LiNiCdIn (F-43m)

The starting structure is that of LiAg (I4_1/amd), with Ag replaced by equal parts of Ni and Cd and half of the Li replaced by In in one ordered arrangement.

Method
The geometry is from PBE (Quantum ESPRESSO, 50 Ry cutoff) under symmetry constraints. Values from the machine-learned potential PET-OMat-S follow a separate relaxation.

Computing times, on virtual CPUs of a shared server
Method | k-points | One run
PBE (Quantum ESPRESSO) | 12×12×12 | 87 s on 4 CPUs
PET-OMat-S | n/a | under 1 s on 1 CPU
One run is the wall time to compute the 4-atom cell from scratch, at fixed geometry with those k-points, plus any analysis of its bands, orbitals and charges, which differs between methods.

The density of states is a broadened average over interpolated bands, and can be 20% or more from the value at the Fermi level itself. The properties listed below are for a state with no moment on Ni. The Fermi velocity is from interpolated bands, which at times puts it 10 to 20% too low.

Structure
The crystal is cubic (F-43m). Its primitive cell in extended XYZ format, in Å:
4
Lattice="-2.257 2.257 3.1918 2.257 -2.257 3.1918 2.257 2.257 -3.1918" pbc="T T T"
Li 2.257 0 1.596
Ni 0 2.257 1.596
Cd 0 0 0
In 0 0 3.192

Stability
At 0 K, PET-OMat-S finds no imaginary vibration in a supercell of 32 atoms.

Properties
Property | PBE | PET-OMat-S
Formation energy (eV/atom) | −0.203 | −0.219
Volume per atom (Å³) | 16.26 | 16.23
Bulk modulus (GPa) | n/a | 73
Density of states at E_F (states/eV per atom) | 0.38 | n/a
Mean Fermi velocity (10⁵ m/s) | 8.7 | n/a

It has no band gap in PBE.